Relaxed structures: CoPd2Ni

The amount of Fe in CoPd2Ni was varied, by putting it in place of one Co atom in cells of 32 and 16 atoms. In each cell the atoms and the lattice relaxed.

Fe substituting for Co in CoPd2Ni (Pmm2), 12.5% Fe, spin-polarized, relaxed in PBEsol:
{"group": "Fmm2", "cell": {"a": 10.556, "b": 14.409, "c": 10.697}, "sites": [["Co", "4a", 0, 0, 0.257], ["Co", "8b", 0.25, 0.25, 0.257], ["Co", "8c", 0, 0.2495, 0.7567], ["Co", "8d", 0.2472, 0, 0.2567], ["Fe", "4a", 0, 0, 0.7573], ["Ni", "16e", 0.1253, 0.1252, 0.3678], ["Ni", "16e", 0.1258, 0.1252, 0.8682], ["Pd", "4a", 0, 0, 0.4909], ["Pd", "4a", 0, 0, 0.9919], ["Pd", "8b", 0.25, 0.25, 0.4918], ["Pd", "8c", 0, 0.2498, 0.4916], ["Pd", "8d", 0.25, 0, 0.9915], ["Pd", "16e", 0.1249, 0.1252, 0.1335], ["Pd", "16e", 0.1252, 0.1248, 0.6336]]}

Fe substituting for Co in CoPd2Ni (Pmm2), 25% Fe, spin-polarized, relaxed in PBEsol:
{"group": "Fmm2", "cell": {"a": 7.211, "b": 10.563, "c": 10.703}, "sites": [["Co", "4a", 0, 0, 0.7434], ["Co", "8c", 0, 0.2468, 0.7431], ["Fe", "4a", 0, 0, 0.2425], ["Ni", "16e", 0.2496, 0.126, 0.1319], ["Pd", "4a", 0, 0, 0.0076], ["Pd", "4a", 0, 0, 0.5096], ["Pd", "8c", 0, 0.2499, 0.0084], ["Pd", "16e", 0.249, 0.1252, 0.3666]]}
